Relaxed structures from a DFT study of Ti on Al's site in Y3Al5O12 (Ia-3d)

They can include metastable forms and reference structures, such as a clean host or a free molecule. Learned potentials proposed many of the starting structures, and made any amorphous part.

A periodic cell (Al39O96TiY24, charge -1, atomic moments summing to 1.7 μB), relaxed in r2SCAN:
160
Lattice="0 0 -12.0104 0 12.0104 0 12.0104 0 0" pbc="T T T"
Y 2.988 1.498 -12.004
Y 9.014 4.517 -12.007
Al 9.001 7.516 -12.006
Al 3.05 10.498 -11.999
O 5.397 1.791 -11.642
O 6.599 4.223 -11.636
O 0.645 7.754 -11.632
O 11.264 10.036 -11.569
O 7.764 0.373 -11.376
O 4.215 5.637 -11.413
O 10.224 6.395 -11.396
O 1.903 11.625 -11.305
O 9.584 2.636 -10.799
O 2.428 3.383 -10.775
O 8.398 8.637 -10.784
O 3.63 9.345 -10.793
Y 0.01 2.987 -10.519
Al 5.996 3.007 -10.509
Al 12.003 8.916 -10.475
Y 6.013 9.005 -10.511
O 0.367 5.392 -10.217
O 6.372 6.61 -10.222
O 5.616 11.395 -10.225
O 11.633 0.686 -10.1
O 3.383 1.231 -9.584
O 8.632 4.791 -9.611
O 2.63 7.209 -9.604
O 9.377 10.796 -9.576
O 7.213 2.402 -9.38
O 4.797 3.621 -9.368
O 1.208 9.577 -9.371
O 10.794 8.348 -9.322
Y 1.501 0.011 -9.002
Al 10.498 0.001 -8.956
Al 3.011 3.009 -9
Al 9.002 2.998 -9.008
Al 1.501 5.992 -9.002
Y 4.5 6.01 -9.015
Al 7.5 6.004 -9.006
Y 10.506 5.995 -8.997
Al 3.001 8.999 -9.01
Al 9.009 9.004 -9.004
Al 4.497 12.006 -9.005
Y 7.501 12.001 -9.019
O 1.233 2.422 -8.628
O 10.786 3.605 -8.641
O 4.789 8.395 -8.632
O 7.217 9.609 -8.632
O 9.349 1.214 -8.38
O 2.642 4.793 -8.387
O 8.625 7.215 -8.392
O 3.369 10.785 -8.403
O 5.637 0.595 -7.794
O 6.368 5.398 -7.793
O 0.375 6.597 -7.784
O 11.643 11.377 -7.766
Y 6.01 2.995 -7.51
Al 12.006 3.005 -7.516
Y 0.003 9.01 -7.489
Al 6.002 9.002 -7.505
O 3.623 2.641 -7.215
O 8.396 3.377 -7.221
O 2.4 8.633 -7.215
O 9.607 9.37 -7.211
O 1.794 0.368 -6.614
O 10.22 5.635 -6.61
O 4.216 6.369 -6.61
O 7.788 11.635 -6.603
O 11.395 1.784 -6.397
O 0.596 4.216 -6.375
O 6.603 7.787 -6.375
O 5.398 10.219 -6.374
Al 6.006 -0.001 -6.008
Al 12.009 -0.001 -6.007
Al 3.01 1.502 -6.014
Y 9.004 1.499 -6.002
Y 2.995 4.501 -6
Al 9.003 4.504 -6.007
Al -0.001 6.002 -6.003
Al 6.002 6.002 -6.007
Al 3.003 7.5 -6.003
Y 9.004 7.503 -6.008
Y 3.011 10.504 -6.009
Al 8.999 10.502 -6.001
O 6.612 1.787 -5.638
O 5.399 4.216 -5.641
O 11.412 7.789 -5.634
O 0.612 10.223 -5.614
O 4.224 0.374 -5.41
O 7.787 5.633 -5.406
O 1.787 6.372 -5.399
O 10.218 11.633 -5.403
O 2.405 2.631 -4.799
O 9.61 3.375 -4.793
O 3.614 8.627 -4.791
O 8.38 9.365 -4.8
Al 6.007 3.004 -4.509
Y 12.003 2.994 -4.511
Al 0.003 9.001 -4.491
Y 6 9.004 -4.505
O 0.373 0.637 -4.256
O 11.633 5.408 -4.221
O 5.634 6.605 -4.222
O 6.372 11.413 -4.22
O 2.675 10.797 -3.651
O 8.641 1.222 -3.608
O 3.378 4.793 -3.615
O 9.362 7.209 -3.629
O 4.794 2.401 -3.378
O 7.219 3.614 -3.383
O 1.223 8.402 -3.368
O 10.767 9.58 -3.392
Al 1.53 0.005 -3.084
Y 4.516 0.004 -2.996
Al 7.513 0.004 -3.008
Al 3.001 3.007 -3.01
Al 9.009 3.005 -2.999
Y 1.497 6.015 -3.003
Al 4.504 6.005 -3.005
Y 7.503 6.001 -3.005
Al 10.503 6.012 -3.007
Al 3.002 9.012 -3
Al 8.992 8.994 -3.014
Y 10.511 11.974 -3.004
O 1.216 3.636 -2.669
O 10.802 2.429 -2.631
O 7.206 8.382 -2.646
O 4.795 9.609 -2.638
O 2.64 1.215 -2.433
O 9.371 4.798 -2.403
O 3.376 7.22 -2.398
O 8.615 10.77 -2.434
O 0.421 11.313 -1.947
O 6.391 0.613 -1.786
O 5.635 5.399 -1.79
O 11.633 6.609 -1.789
Y 5.998 3.011 -1.504
Al 0.011 3.058 -1.514
Al 6.008 9.002 -1.506
Y 11.979 9.038 -1.482
O 8.359 2.677 -1.216
O 3.609 3.371 -1.225
O 9.572 8.616 -1.244
O 2.425 9.384 -1.209
O 10.077 0.431 -0.716
O 1.784 5.611 -0.616
O 7.79 6.373 -0.597
O 4.236 11.643 -0.629
O 0.717 1.926 -0.386
O 11.373 4.242 -0.37
O 5.407 7.788 -0.375
O 6.604 10.22 -0.376
Al 8.933 1.53 -0.005
Al 3.006 4.494 -0.003
Al -0.001 6.004 -0.002
Al 6.002 6.006 0
Y 2.99 7.5 -0.008
Y 9.031 10.515 -0.027
Al 6.005 12.009 0
Ti 11.972 11.964 -0.035

A periodic cell (Al39O96TiY24, atomic moments summing to 0.9 μB), relaxed in r2SCAN:
160
Lattice="0 0 -12.0104 0 12.0104 0 12.0104 0 0" pbc="T T T"
Y 3.041 1.502 -11.99
Y 9.006 4.511 -12.007
Al 3.054 10.498 -12.008
O 5.397 1.793 -11.64
O 6.607 4.221 -11.639
O 0.616 7.78 -11.647
O 11.362 10.159 -11.633
O 7.766 0.37 -11.385
O 4.218 5.635 -11.409
O 10.226 6.383 -11.403
O 1.907 11.637 -11.319
O 9.598 2.627 -10.8
O 2.408 3.376 -10.788
O 8.405 8.643 -10.795
O 3.632 9.355 -10.795
Y 0.007 3.027 -10.492
Al 6.002 3.011 -10.507
Al 0.003 8.967 -10.498
Y 6.005 8.999 -10.506
O 0.37 5.403 -10.219
O 6.374 6.612 -10.222
O 5.622 11.4 -10.225
O 11.636 0.696 -10.103
O 3.385 1.233 -9.59
O 8.638 4.792 -9.613
O 2.633 7.22 -9.612
O 9.385 10.806 -9.606
O 7.215 2.402 -9.377
O 4.793 3.62 -9.374
O 10.794 8.39 -9.364
O 1.213 9.603 -9.382
Y 1.505 0.018 -8.988
Al 4.502 -0.001 -9.003
Al 10.496 0.011 -8.957
Al 3.01 3.013 -8.998
Al 9.001 3.003 -9.006
Al 1.503 6.007 -9.002
Y 4.504 6.008 -9.004
Al 7.505 6.006 -9.007
Y 10.505 6.007 -9.001
Al 3.004 9.006 -9.008
Al 9.01 9.012 -9.007
Y 7.498 12.008 -9.008
O 1.231 2.424 -8.625
O 10.791 3.609 -8.638
O 4.792 8.4 -8.633
O 7.221 9.615 -8.64
O 9.35 1.219 -8.377
O 2.638 4.798 -8.395
O 8.635 7.222 -8.402
O 3.372 10.792 -8.402
O 5.638 0.602 -7.791
O 6.374 5.402 -7.792
O 0.369 6.609 -7.791
O 11.641 11.385 -7.772
Al -0.001 3.008 -7.506
Y 6.005 3.006 -7.506
Y 0.004 9.012 -7.499
Al 6.009 9.008 -7.506
O 3.618 2.641 -7.214
O 8.398 3.378 -7.219
O 2.398 8.637 -7.221
O 9.611 9.378 -7.22
O 1.792 0.371 -6.611
O 10.222 5.636 -6.611
O 4.219 6.374 -6.61
O 7.789 11.637 -6.606
O 11.4 1.786 -6.386
O 0.602 4.22 -6.371
O 6.61 7.791 -6.376
O 5.401 10.221 -6.374
Al 0 0 -6.005
Al 6.005 0 -6.005
Al 3.008 1.504 -6.008
Y 8.999 1.504 -6.003
Y 3.006 4.504 -6.003
Al 9.006 4.505 -6.004
Al 0 6.005 -6.005
Al 6.005 6.005 -6.005
Al 3.005 7.505 -6.007
Y 9.005 7.506 -6.008
Y 3.011 10.506 -6.008
Al 9.003 10.506 -6.003
O 6.61 1.788 -5.637
O 5.401 4.219 -5.635
O 11.408 7.791 -5.639
O 0.611 10.224 -5.624
O 4.221 0.372 -5.405
O 7.791 5.636 -5.401
O 1.789 6.374 -5.4
O 10.219 11.639 -5.4
O 2.4 2.632 -4.791
O 9.613 3.373 -4.79
O 3.613 8.632 -4.792
O 8.393 9.369 -4.797
Al 6.003 3.002 -4.506
Y 12.007 2.998 -4.511
Al 0.001 9.002 -4.505
Y 6.006 9.004 -4.505
O 0.37 0.625 -4.239
O 11.642 5.401 -4.22
O 5.636 6.608 -4.219
O 6.373 11.408 -4.219
O 8.639 1.218 -3.609
O 3.376 4.788 -3.609
O 9.373 7.212 -3.616
O 2.661 10.791 -3.634
O 4.79 2.395 -3.372
O 7.219 3.61 -3.378
O 1.22 8.401 -3.373
O 10.78 9.586 -3.386
Al 1.514 12 -3.054
Y 4.514 0.002 -3.003
Al 7.509 0.001 -3.008
Al 3.001 2.998 -3.004
Al 9.007 3.004 -3.002
Y 1.506 6.003 -3.01
Al 4.506 6.004 -3.004
Y 7.506 6.002 -3.007
Al 10.508 6.003 -3.009
Al 3.01 9.007 -3.004
Al 9.001 8.996 -3.013
Y 10.505 11.993 -3.023
O 10.797 2.407 -2.629
O 1.217 3.62 -2.647
O 7.218 8.39 -2.637
O 4.796 9.608 -2.634
O 2.626 1.204 -2.405
O 9.378 4.79 -2.399
O 3.373 7.218 -2.398
O 8.626 10.777 -2.421
O 0.374 11.314 -1.908
O 6.388 0.61 -1.786
O 5.637 5.398 -1.789
O 11.641 6.607 -1.792
Y 6.006 3.01 -1.506
Al 12.008 3.043 -1.513
Al 6.009 8.999 -1.504
Y 12.004 8.983 -1.518
O 8.379 2.655 -1.216
O 3.606 3.367 -1.217
O 9.603 8.635 -1.223
O 2.412 9.383 -1.211
O 10.104 0.373 -0.692
O 1.785 5.627 -0.608
O 7.793 6.375 -0.602
O 4.244 11.64 -0.626
O 0.648 1.851 -0.378
O 11.395 4.229 -0.364
O 5.403 7.789 -0.372
O 6.613 10.217 -0.371
Ti 0 0 0
Al 6.005 0 0
Al 8.956 1.512 -0.003
Al 3.003 4.501 -0.002
Al 0 6.005 0
Al 6.005 6.005 0
Y 3.004 7.499 -0.004
Al 9.008 7.509 0.001
Y 8.969 10.509 -0.021

A periodic cell (Al19O48TiY12, charge +1), relaxed in HSE06:
80
Lattice="6.0052 6.0052 -6.0052 6.0052 6.0052 6.0052 6.0052 -6.0052 -6.0052" pbc="T T T"
O 11.643 0.607 -10.201
Al 10.498 -0.01 -8.977
O 13.222 2.397 -8.645
O 9.37 1.211 -8.402
Al 12.01 2.996 -7.505
O 8.397 3.375 -7.22
O 7.792 -0.366 -6.615
O 6.614 -4.193 -6.377
O 11.405 1.786 -6.373
O 12.615 4.21 -6.371
Al 9.002 -1.497 -6.009
Y 9.002 1.497 -6.014
Al 9.042 4.49 -6.016
Y 14.956 4.484 -6.018
O 6.61 1.786 -5.645
O 10.217 -0.364 -5.403
O 7.818 5.635 -5.4
O 13.797 6.367 -5.402
O 8.404 -2.636 -4.796
O 14.408 2.635 -4.796
O 9.619 3.361 -4.796
Y 6.018 -2.942 -4.49
Al 6.015 2.971 -4.49
Y 12.004 2.997 -4.505
O 6.37 -0.602 -4.211
O 12.375 0.605 -4.222
O 11.644 5.398 -4.221
O 8.641 1.21 -3.61
O 15.387 4.794 -3.617
O 9.374 7.217 -3.611
O 4.795 2.393 -3.363
O 7.219 3.615 -3.377
O 13.223 8.402 -3.374
Y 10.493 -0.011 -3.063
Al 3.004 -3.002 -3.004
Y 4.507 0.008 -2.999
Al 7.505 0.002 -2.998
Al 3.004 3.004 -3.004
Al 9.009 3.003 -3.004
Al 10.511 6.003 -3.011
Y 13.508 5.998 -3.009
Y 7.53 6.016 -2.945
O 4.797 -2.397 -2.636
O 10.799 2.389 -2.631
O 13.223 3.612 -2.645
O 8.643 -1.211 -2.398
O 2.631 1.214 -2.392
O 9.377 4.794 -2.398
O 6.373 0.607 -1.787
O 5.647 5.401 -1.787
O 11.645 6.608 -1.797
Y 6.013 3.009 -1.501
Al 12.002 3.035 -1.517
Y 12.002 8.948 -1.525
O 8.399 2.643 -1.213
O 3.61 3.372 -1.212
O 9.615 8.644 -1.214
O 4.222 -0.362 -0.607
O 10.2 0.369 -0.608
O 7.803 6.371 -0.604
O 11.406 4.221 -0.364
Ti 0.002 0 -0.002
Al 6.006 0.001 -0.001
Y 3.063 1.521 0.009
Al 8.977 1.516 0.007
Y 9.016 4.506 0.004
Al 6.007 6.005 -0.001
Al 12.011 6.006 -0.002
Al 9.016 7.507 0
O 5.404 1.797 0.363
O 6.615 4.219 0.366
O 11.406 10.199 0.368
O 10.224 6.373 0.606
O 9.622 2.629 1.211
Al 6.009 3.01 1.498
O 8.65 4.794 2.391
O 4.795 3.609 2.636
Al 3.004 3.003 3
Al 7.522 6.014 2.969
O 6.377 5.396 4.192

A periodic cell (Al19O48TiY12, net moment 1 μB), relaxed in HSE06:
80
Lattice="6.0052 6.0052 -6.0052 6.0052 6.0052 6.0052 6.0052 -6.0052 -6.0052" pbc="T T T"
O 11.647 0.683 -10.116
Al 10.503 0.01 -8.967
O 13.239 2.412 -8.641
O 9.352 1.213 -8.386
Al 12.016 2.999 -7.516
O 8.418 3.379 -7.218
O 7.792 -0.378 -6.614
O 6.649 -4.161 -6.39
O 11.409 1.784 -6.392
O 12.619 4.208 -6.375
Al 9.006 -1.506 -6.013
Y 9.002 1.495 -6.015
Al 9.058 4.494 -6.006
Y 14.981 4.502 -6.032
O 6.622 1.781 -5.654
O 10.218 -0.368 -5.411
O 13.781 6.37 -5.389
O 7.906 5.636 -5.328
O 8.408 -2.642 -4.802
O 14.416 2.641 -4.8
O 9.64 3.345 -4.802
Y 6.016 -2.983 -4.5
Al 6.008 2.964 -4.501
Y 12.01 2.989 -4.51
O 6.371 -0.599 -4.218
O 12.379 0.623 -4.241
O 11.634 5.399 -4.227
O 8.645 1.214 -3.615
O 15.393 4.802 -3.606
O 9.386 7.227 -3.599
O 4.797 2.382 -3.361
O 7.217 3.599 -3.385
O 13.224 8.407 -3.376
Y 4.508 0.004 -3.003
Al 7.513 0.001 -3.01
Y 10.506 -0.016 -3.03
Al 9.012 3.002 -3.01
Y 7.521 6.019 -2.989
Al 10.509 6.002 -3.01
Y 13.509 6.001 -3.016
O 13.226 3.623 -2.657
O 4.8 -2.404 -2.646
O 10.806 2.403 -2.635
O 8.636 -1.224 -2.423
O 2.629 1.203 -2.413
O 9.379 4.789 -2.405
O 6.388 0.603 -1.794
O 5.645 5.381 -1.779
O 11.649 6.604 -1.801
Y 6.013 3.015 -1.507
Al 12.014 3.04 -1.519
Y 12.006 8.987 -1.526
O 8.382 2.657 -1.219
O 3.606 3.364 -1.219
O 9.615 8.646 -1.219
O 10.116 0.366 -0.692
O 4.242 -0.369 -0.632
O 7.805 6.373 -0.609
O 11.4 4.223 -0.367
Al 6.008 -0.001 -0.007
Y 3.043 1.5 0.01
Al 8.965 1.508 -0.015
Y 9.021 4.508 -0.006
Al 6.009 6.004 -0.007
Al 12.013 6.005 -0.008
Al 9.016 7.512 -0.007
O 5.404 1.794 0.355
O 6.614 4.219 0.372
O 11.375 10.164 0.369
O 10.23 6.383 0.595
O 9.605 2.623 1.197
Al 6.007 3.004 1.495
O 8.671 4.79 2.364
O 4.784 3.592 2.619
Al 7.522 5.994 2.947
Al 3.007 3.002 2.995
Al 9.011 3.002 2.995
Al 9.011 9.007 2.996
O 6.378 5.32 4.096
Ti 6.009 6.004 5.997

A periodic cell (Al19O48TiY12, charge -1, net moment 2 μB), relaxed in HSE06:
80
Lattice="6.0052 6.0052 -6.0052 6.0052 6.0052 6.0052 6.0052 -6.0052 -6.0052" pbc="T T T"
O 11.636 0.714 -10.058
Al 10.501 0.009 -8.944
O 13.234 2.419 -8.643
O 9.341 1.21 -8.368
Al 12.013 3.003 -7.521
O 8.428 3.384 -7.209
O 7.788 -0.393 -6.612
O 6.751 -4.039 -6.394
O 11.41 1.782 -6.4
O 12.606 4.21 -6.373
Al 9.006 -1.513 -6.005
Y 8.993 1.492 -6.01
Al 9.069 4.494 -5.991
Y 15.03 4.51 -6.025
O 6.654 1.761 -5.641
O 10.213 -0.365 -5.409
O 13.778 6.371 -5.368
O 7.95 5.62 -5.274
O 8.428 -2.632 -4.781
O 14.416 2.643 -4.792
O 9.649 3.331 -4.799
Y 6.02 -3.021 -4.518
Al 5.992 2.929 -4.488
Y 12.013 2.992 -4.512
O 6.368 -0.595 -4.21
O 12.377 0.641 -4.249
O 11.62 5.404 -4.226
O 8.649 1.214 -3.601
O 15.393 4.802 -3.579
O 9.379 7.231 -3.588
O 7.207 3.585 -3.381
O 13.228 8.41 -3.363
O 4.8 2.351 -3.323
Al 3.004 -3.002 -3.004
Y 4.511 -0.001 -2.991
Al 7.517 -0.003 -3.005
Y 10.512 -0.028 -3.011
Al 3.004 3.004 -3.004
Al 9.011 3.003 -3.004
Y 7.512 6.027 -2.994
Al 10.501 6.01 -3.006
Y 13.505 6.006 -3.018
O 13.222 3.649 -2.677
O 4.792 -2.404 -2.646
O 10.812 2.424 -2.626
O 8.634 -1.229 -2.426
O 2.626 1.205 -2.423
O 9.37 4.793 -2.406
O 6.399 0.599 -1.783
O 5.646 5.367 -1.76
O 11.646 6.604 -1.798
Y 6.008 3.016 -1.491
Al 12.027 3.071 -1.515
Y 11.992 9.031 -1.492
O 8.366 2.678 -1.21
O 3.605 3.364 -1.214
O 9.584 8.634 -1.234
O 10.065 0.393 -0.735
O 4.239 -0.363 -0.64
O 7.805 6.37 -0.597
O 11.367 4.244 -0.366
Al 6.007 0.001 -0.002
Y 2.989 1.496 0.011
Al 8.947 1.515 -0.016
Y 9.026 4.516 0
Al 6.008 6.006 -0.001
Al 12.012 6.006 -0.002
Al 9.011 7.521 -0.003
O 5.415 1.797 0.362
O 6.609 4.224 0.393
O 11.257 10.034 0.397
O 10.231 6.402 0.601
O 9.594 2.625 1.201
Al 6.007 3.001 1.511
O 8.681 4.797 2.355
O 4.78 3.584 2.626
Al 7.522 5.999 2.932
Al 3.003 3.002 2.999
O 6.392 5.287 4.044
Ti 6.002 5.999 5.998

A periodic cell (Al19O48TiY12, charge +1), relaxed in DD-RSH-CAM:
80
Lattice="6.0052 6.0052 -6.0052 6.0052 6.0052 6.0052 6.0052 -6.0052 -6.0052" pbc="T T T"
O 11.644 0.585 -10.201
Al 10.494 -0.01 -8.979
O 13.221 2.413 -8.644
O 9.367 1.209 -8.413
Al 12.008 2.997 -7.505
O 8.413 3.37 -7.218
O 7.796 -0.363 -6.598
O 6.592 -4.192 -6.374
O 11.421 1.789 -6.37
O 12.606 4.207 -6.369
Al 9.004 -1.498 -6.011
Al 6.007 0 -6.007
Y 9.004 1.503 -6.015
Al 9.04 4.489 -6.017
Y 14.956 4.491 -6.021
O 6.596 1.786 -5.645
O 10.214 -0.362 -5.413
O 7.818 5.638 -5.422
O 13.797 6.368 -5.418
O 8.42 -2.637 -4.798
O 14.423 2.64 -4.802
O 9.606 3.361 -4.798
Y 6.021 -2.945 -4.489
Al 6.017 2.972 -4.49
Y 12.003 2.997 -4.506
O 6.369 -0.593 -4.209
O 12.373 0.589 -4.221
O 11.65 5.415 -4.218
O 8.646 1.206 -3.596
O 15.382 4.793 -3.6
O 9.375 7.214 -3.594
O 4.799 2.406 -3.362
O 7.218 3.599 -3.371
O 13.217 8.417 -3.367
Y 10.494 -0.014 -3.062
Al 3.004 -3.002 -3.004
Y 4.503 0.008 -2.999
Al 7.505 0.003 -2.998
Al 3.004 3.002 -3.005
Al 9.009 3.003 -3.004
Al 10.514 6.002 -3.01
Y 13.517 5.997 -3.011
Y 7.523 6.02 -2.946
O 4.8 -2.41 -2.641
O 10.801 2.407 -2.638
O 13.22 3.599 -2.647
O 8.644 -1.209 -2.414
O 2.636 1.211 -2.409
O 9.373 4.8 -2.413
O 6.369 0.59 -1.791
O 5.644 5.416 -1.788
O 11.651 6.599 -1.8
Y 6.015 3.008 -1.504
Al 12.002 3.033 -1.519
Y 11.998 8.951 -1.517
O 8.413 2.646 -1.21
O 3.595 3.366 -1.208
O 9.599 8.642 -1.21
O 4.221 -0.362 -0.591
O 10.201 0.368 -0.587
O 7.805 6.367 -0.596
O 11.422 4.219 -0.363
Ti 0.001 0 -0.001
Al 6.007 0 -0.002
Y 3.062 1.516 0.012
Al 8.978 1.517 0.008
Y 9.014 4.504 0.007
Al 6.006 6.005 -0.002
Al 9.015 7.502 0.002
O 5.413 1.798 0.36
O 6.597 4.217 0.361
O 11.427 10.199 0.366
O 10.223 6.368 0.589
O 9.605 2.637 1.209
Al 6.01 3.009 1.496
O 8.651 4.796 2.404
O 4.798 3.592 2.636
Al 3.004 3.003 3.001
Al 7.523 6.015 2.97
O 6.373 5.421 4.191

A periodic cell (Al19O48TiY12, net moment 1 μB), relaxed in DD-RSH-CAM:
80
Lattice="6.0052 6.0052 -6.0052 6.0052 6.0052 6.0052 6.0052 -6.0052 -6.0052" pbc="T T T"
O 11.65 0.667 -10.113
Al 10.504 0.011 -8.964
O 13.236 2.427 -8.643
O 9.351 1.211 -8.397
Al 12.016 2.999 -7.516
O 8.435 3.378 -7.215
O 7.794 -0.376 -6.6
O 6.634 -4.156 -6.388
O 11.424 1.787 -6.39
O 12.606 4.205 -6.373
Al 9.006 -1.506 -6.013
Y 9 1.496 -6.017
Al 9.061 4.495 -6.004
Y 14.977 4.502 -6.035
O 6.609 1.781 -5.655
O 10.215 -0.365 -5.425
O 13.781 6.369 -5.403
O 7.91 5.638 -5.343
O 8.423 -2.644 -4.804
O 14.43 2.644 -4.803
O 9.629 3.342 -4.804
Y 6.018 -2.982 -4.5
Al 6.007 2.962 -4.501
Y 12.009 2.987 -4.509
O 6.368 -0.586 -4.215
O 12.377 0.61 -4.242
O 11.636 5.414 -4.225
O 8.647 1.211 -3.601
O 15.391 4.805 -3.589
O 9.384 7.225 -3.583
O 4.799 2.394 -3.359
O 7.214 3.582 -3.383
O 13.221 8.421 -3.372
Y 4.507 0.005 -3.001
Al 7.513 0.001 -3.011
Y 10.504 -0.018 -3.034
Al 9.012 3.002 -3.01
Y 7.523 6.02 -2.984
Al 10.51 6.002 -3.01
Y 13.511 6 -3.018
O 13.224 3.611 -2.66
O 4.803 -2.418 -2.649
O 10.809 2.42 -2.636
O 8.638 -1.222 -2.439
O 2.631 1.2 -2.431
O 9.377 4.792 -2.419
O 6.386 0.588 -1.796
O 5.647 5.395 -1.778
O 11.652 6.59 -1.804
Y 6.014 3.017 -1.508
Al 12.015 3.042 -1.518
Y 12.004 8.986 -1.526
O 8.394 2.66 -1.217
O 3.592 3.361 -1.216
O 9.599 8.648 -1.217
O 10.112 0.364 -0.677
O 4.243 -0.367 -0.618
O 7.808 6.37 -0.595
O 11.413 4.223 -0.365
Al 6.009 -0.001 -0.007
Y 3.047 1.5 0.013
Al 8.962 1.507 -0.017
Y 9.022 4.508 -0.005
Al 6.009 6.004 -0.007
Al 12.013 6.005 -0.008
Al 9.016 7.511 -0.006
O 5.417 1.797 0.352
O 6.599 4.217 0.37
O 11.39 10.159 0.367
O 10.228 6.381 0.58
O 9.588 2.624 1.194
Al 6.007 3.004 1.495
O 8.672 4.792 2.376
O 4.786 3.577 2.621
Al 7.52 5.993 2.944
Al 3.007 3.002 2.995
Al 9.011 3.002 2.995
Al 9.011 9.007 2.995
O 6.375 5.336 4.093
Ti 6.009 6.004 5.997

A periodic cell (Al19O48TiY12, charge -1, net moment 2 μB), relaxed in DD-RSH-CAM:
80
Lattice="6.0052 6.0052 -6.0052 6.0052 6.0052 6.0052 6.0052 -6.0052 -6.0052" pbc="T T T"
O 11.64 0.715 -10.044
Al 10.502 0.016 -8.94
O 13.236 2.437 -8.64
O 9.336 1.21 -8.377
Al 12.014 3.004 -7.519
O 8.447 3.383 -7.203
O 7.79 -0.394 -6.594
O 6.741 -4.028 -6.387
O 11.426 1.784 -6.4
O 12.593 4.208 -6.37
Al 9.008 -1.514 -6.004
Y 8.992 1.492 -6.01
Al 9.074 4.495 -5.985
Y 15.023 4.509 -6.019
O 6.637 1.758 -5.644
O 10.211 -0.363 -5.423
O 13.775 6.368 -5.38
O 7.969 5.626 -5.275
O 8.446 -2.633 -4.78
O 14.43 2.645 -4.793
O 9.642 3.327 -4.798
Y 6.022 -3.014 -4.51
Al 5.987 2.929 -4.496
Y 12.012 2.989 -4.515
O 12.374 0.627 -4.251
O 6.369 -0.582 -4.207
O 11.62 5.421 -4.224
O 8.65 1.214 -3.589
O 15.394 4.808 -3.562
O 9.38 7.233 -3.567
O 7.201 3.564 -3.384
O 13.228 8.424 -3.363
O 4.799 2.364 -3.328
Al 3.005 -3.002 -3.004
Y 4.513 0 -2.987
Al 7.52 -0.003 -3.004
Y 10.507 -0.022 -3.017
Al 3.005 3.003 -3.003
Al 9.01 3.004 -3.003
Y 7.511 6.03 -2.996
Al 10.502 6.01 -3.004
Y 13.505 6.006 -3.02
O 13.222 3.64 -2.681
O 4.795 -2.418 -2.646
O 10.818 2.444 -2.626
O 8.64 -1.227 -2.44
O 2.623 1.198 -2.443
O 9.369 4.796 -2.42
O 6.4 0.585 -1.786
O 5.645 5.379 -1.76
O 11.649 6.589 -1.799
Y 6.008 3.018 -1.494
Al 12.032 3.076 -1.513
Y 12 9.016 -1.499
O 8.375 2.678 -1.21
O 3.59 3.361 -1.212
O 9.573 8.64 -1.229
O 10.046 0.378 -0.737
O 4.241 -0.362 -0.628
O 7.808 6.37 -0.584
O 11.381 4.245 -0.363
Al 6.006 0.001 -0.003
Y 2.991 1.497 0.013
Al 8.944 1.51 -0.023
Y 9.027 4.512 -0.001
Al 6.008 6.004 -0.003
Al 12.01 6.004 -0.001
Al 9.01 7.522 -0.003
O 5.427 1.799 0.362
O 6.593 4.221 0.393
O 11.274 10.03 0.375
O 10.227 6.401 0.585
O 9.575 2.621 1.194
Al 6.005 3.001 1.513
O 8.683 4.798 2.366
O 4.782 3.569 2.632
Al 7.515 5.989 2.93
Al 3.004 3.002 3.001
O 6.376 5.288 4.031
Ti 6.005 6.004 6.001
